Ni3GeTe2 (P63/mmc)

The starting structure is a calculated one from the Open Quantum Materials Database.

We optimised the atoms and lattice with plane-wave r2SCAN+D3(BJ) in our DFT code, keeping the symmetry. We then ran the hybrid HSE06+D3(BJ) (our DFT code) on the result. For comparison we relaxed it with rVV10 (our DFT code).

Computing times, on virtual CPUs of a shared Intel Xeon server
Method | k-points | One run
r2SCAN+D3(BJ) (our DFT code) | 9×9×2 | 92 s on 1 CPU
r2SCAN+D3(BJ) (VASP) | 9×9×2 | not given
rVV10 (our DFT code) | 9×9×2 | 63 s on 1 CPU
rMS-RPBEl (VASP) | 9×9×2 | not given
r2SCAN+rVV10 (our DFT code) | 9×9×2 | 4.4 min on 2 CPUs
HSE06+D3(BJ) (our DFT code) | 9×9×2 | 1.8 min on 8 CPUs
PBEsol+DMFT (w2dynamics) | 10×10×2 | not given
One run is the wall time to compute the 12-atom cell from scratch, at fixed geometry with those k-points, plus any analysis of its bands, orbitals and charges, which differs between methods. DMFT's k-points and times are for primitive cells, which can have fewer atoms, and one run covers its bands and all the iterations of its loop.

The properties listed below are for a state with no moment on Ni. HSE06+D3(BJ) tends to make a metal's bands too wide and its moments too large, so a GGA is often nearer to measurement. The density of states is a broadened average over interpolated bands, and can be 20% or more from the value at the Fermi level itself.

data_Ni3GeTe2
_symmetry_space_group_name_H-M 'P63/mmc'
_symmetry_Int_Tables_number 194
_cell_length_a 3.903
_cell_length_b 3.903
_cell_length_c 16.277
_cell_angle_alpha 90
_cell_angle_beta 90
_cell_angle_gamma 120
loop_
_atom_site_label
_atom_site_fract_x
_atom_site_fract_y
_atom_site_fract_z
Ni1 0.3333 0.6667 0.25
Ni2 0 0 0.1677
Ge1 0.6667 0.3333 0.25
Te1 0.3333 0.6667 0.0925

At 0 K, rVV10 finds no imaginary vibration at the zone centre.

Property | Method and value
Formation energy (eV/atom) | r2SCAN+D3(BJ) gives −0.255, rVV10 gives −0.192
Volume per atom (Å³) | r2SCAN+D3(BJ) gives 17.89, rVV10 gives 19.01
Bulk modulus (GPa) | rVV10 gives 56
Density of states within 0.4 eV of E_F (states/eV per atom) | r2SCAN+D3(BJ) gives 0.54, HSE06+D3(BJ) gives 0.40, rVV10 gives 0.63
Shear modulus (GPa) | rVV10 gives 21
Highest phonon at Γ (cm⁻¹) | rVV10 gives 292

It has no band gap in r2SCAN+D3(BJ), and the states at the Fermi level are mainly Ni d and Te p. It has none in HSE06+D3(BJ) either. Dynamical mean-field theory (PBEsol+DMFT in w2dynamics; U = 8.5 eV and J = 0.93 eV on Ni d; a static U of 2 eV on Te p) describes the paramagnet at 600 K. Such results depend on U and J, and some true Mott insulators stay metals. The paramagnet is a Fermi liquid. It has a mass enhancement of 1.3 and no large unscreened d moment.